Computed properties of Cd2Mg3Se2Te3 (Cm)

Cd2Mg3Se2Te3 was built from Cd2Hg3Se2Te3 (Cm; itself made from HgTe by substitution) by replacing Hg by Mg.

How was it computed?
Our DFT code relaxed the cell in r2SCAN, with our DFT code's soft PAW datasets, plane waves to 500 eV, Gaussian smearing of 0.02 eV. That geometry also served for the hybrid B3LYP (our DFT code). A copy was also relaxed with PBE (our DFT code).

Computing times, on virtual CPUs of a shared Intel Xeon (Granite Rapids) server
Method | k-points | One run
r2SCAN (our DFT code) | 6×6×6 | 3 min on 4 CPUs
r2SCAN (VASP) | 6×6×6 | not given
PBE (our DFT code) | 6×6×6 | 3.8 min on 2 CPUs
B3LYP (our DFT code) | 3×3×3 | 5.8 min on 2 CPUs
One run is the wall time to compute the 10-atom cell from scratch, at fixed geometry with those k-points, plus any analysis of its bands, orbitals and charges, which differs between methods.

Spin-orbit coupling is left out of the properties listed below, though the crystal holds Te.

Where are the atoms?
{"space_group": "Cm (No. 8)", "abc_angstrom": [14.818, 4.472, 10.916], "angles": [90, 119.79, 90], "sites": [["Se", "2a", 0.5993, 0, 0.648], ["Se", "2a", 0.0038, 0, 0.2562], ["Cd", "2a", 0.5967, 0, 0.4003], ["Cd", "2a", 0.8059, 0, 0.1967], ["Te", "2a", 0.3972, 0, 0.8539], ["Te", "2a", 0.805, 0, 0.455], ["Te", "2a", 0.1938, 0, 0.0373], ["Mg", "2a", 0.998, 0, 0.0165], ["Mg", "2a", 0.1874, 0, 0.7769], ["Mg", "2a", 0.4128, 0, 0.6091]]}

What does the calculation predict?
Method | Band gap (eV) | Formation energy (eV/atom) | Volume per atom (Å³) | Harmonic-mean electron mass (m_e)
r2SCAN | 1.89 | −0.971 | 31.39 | 0.178
B3LYP | 2.54 | n/a | n/a | n/a
PBE | 1.29 | −0.810 | 32.16 | 0.141

In r2SCAN the gap is direct; the valence edge is mainly Te p.

What is known of its stability?
At 0 K, the machine-learned potential SevenNet-l3i5 finds no imaginary vibration in a supercell of 80 atoms.